Orthorhombic Au2SnSe3 from first principles

The starting structure is that of Cu2GeSe3 (Imm2), with Ge replaced by Sn and Cu replaced by Au.

We optimised the atoms and lattice with plane-wave PBEsol in VASP, keeping the symmetry. For comparison we relaxed it with the machine-learned potential PET-MAD-S 1.6.

Computing times, on virtual CPUs of a shared server
Method | k-points | One run
PBEsol (VASP) | 9×9×9 | 2.7 min on 2 CPUs
PET-MAD-S 1.6 | n/a | under 1 s on 1 CPU
One run is the wall time to compute the 6-atom cell from scratch, at fixed geometry with those k-points, plus any analysis of its bands, orbitals and charges, which differs between methods.

A machine-learned potential finds that this structure, once disturbed, distorts and gains at least 29 meV per atom. The density of states is a broadened average over interpolated bands, and can be 20% or more from the value at the Fermi level itself.

data_Au2SnSe3
_symmetry_space_group_name_H-M 'Imm2'
_symmetry_Int_Tables_number 44
_cell_length_a 4.363
_cell_length_b 12.484
_cell_length_c 5.856
_cell_angle_alpha 90
_cell_angle_beta 90
_cell_angle_gamma 90
loop_
_atom_site_label
_atom_site_fract_x
_atom_site_fract_y
_atom_site_fract_z
Se1 0 0.3241 0.0096
Se2 0 0 0.0053
Sn1 0.5 0 0.274
Au1 0 0.161 0.7197

Property | PBEsol | PET-MAD-S 1.6
Formation energy (eV/atom) | −0.067 | −0.101
Volume per atom (Å³) | 26.58 | 26.95
Bulk modulus (GPa) | n/a | 39
Density of states at E_F (states/eV per atom) | 0.24 | n/a

It has no band gap in PBEsol, and the states at the Fermi level are mainly Se p and Au d. Local-orbital PBE in the program SIESTA disagrees on the volume per atom, giving 29.08 Å³.

At 0 K, PET-MAD-S 1.6 finds it unstable, with imaginary vibration in a supercell of 24 atoms (down to 34i cm⁻¹).